Relaxed structures: CoReO4

In CoReO4, every O atom was replaced by S or Se. Each began in the structure of CoReO4, and the atoms and the lattice relaxed within its symmetry.

CoReO4 (Cmmm), unstable to distortion according to a learned potential, relaxed in r2SCAN (VASP):
{"group": "Cmmm", "cell": {"a": 6.279, "b": 6.558, "c": 2.841}, "sites": [["Co", "2a", 0, 0, 0], ["O", "4h", 0.2004, 0, 0.5], ["O", "4i", 0, 0.2876, 0], ["Re", "2c", 0, 0.5, 0.5]]}

CoReO4 (Cmmm), unstable to distortion according to a learned potential, relaxed in PBEsol (VASP):
{"group": "Cmmm", "cell": {"a": 6.267, "b": 6.541, "c": 2.821}, "sites": [["Co", "2a", 0, 0, 0], ["O", "4h", 0.199, 0, 0.5], ["O", "4i", 0, 0.2862, 0], ["Re", "2c", 0, 0.5, 0.5]]}

CoReO4 (Cmmm), unstable to distortion according to a learned potential, relaxed in LDA (SIESTA):
{"group": "Cmmm", "cell": {"a": 6.209, "b": 6.465, "c": 2.804}, "sites": [["Co", "2a", 0, 0, 0], ["O", "4h", 0.1992, 0, 0.5], ["O", "4i", 0, 0.2868, 0], ["Re", "2c", 0, 0.5, 0.5]]}

CoReS4 (Cmmm), unstable to distortion according to a learned potential, relaxed in r2SCAN (VASP):
{"group": "Cmmm", "cell": {"a": 7.446, "b": 7.571, "c": 3.546}, "sites": [["Co", "2a", 0, 0, 0], ["Re", "2c", 0, 0.5, 0.5], ["S", "4h", 0.188, 0, 0.5], ["S", "4i", 0, 0.2979, 0]]}

CoReS4 (Cmmm), unstable to distortion according to a learned potential, relaxed in PBEsol (VASP):
{"group": "Cmmm", "cell": {"a": 7.354, "b": 7.506, "c": 3.52}, "sites": [["Co", "2a", 0, 0, 0], ["Re", "2c", 0, 0.5, 0.5], ["S", "4h", 0.1863, 0, 0.5], ["S", "4i", 0, 0.2959, 0]]}

CoReS4 (Cmmm), unstable to distortion according to a learned potential, relaxed in LDA (SIESTA):
{"group": "Cmmm", "cell": {"a": 7.322, "b": 7.449, "c": 3.512}, "sites": [["Co", "2a", 0, 0, 0], ["Re", "2c", 0, 0.5, 0.5], ["S", "4h", 0.187, 0, 0.5], ["S", "4i", 0, 0.2961, 0]]}

CoReSe4 (Cmmm), unstable to distortion according to a learned potential, relaxed in PBEsol (VASP):
{"group": "Cmmm", "cell": {"a": 7.79, "b": 7.89, "c": 3.734}, "sites": [["Co", "2a", 0, 0, 0], ["Re", "2c", 0, 0.5, 0.5], ["Se", "4h", 0.1876, 0, 0.5], ["Se", "4i", 0, 0.2975, 0]]}

CoReSe4 (Cmmm), unstable to distortion according to a learned potential, relaxed in LDA (SIESTA):
{"group": "Cmmm", "cell": {"a": 7.833, "b": 7.915, "c": 3.724}, "sites": [["Co", "2a", 0, 0, 0], ["Re", "2c", 0, 0.5, 0.5], ["Se", "4h", 0.1891, 0, 0.5], ["Se", "4i", 0, 0.2963, 0]]}
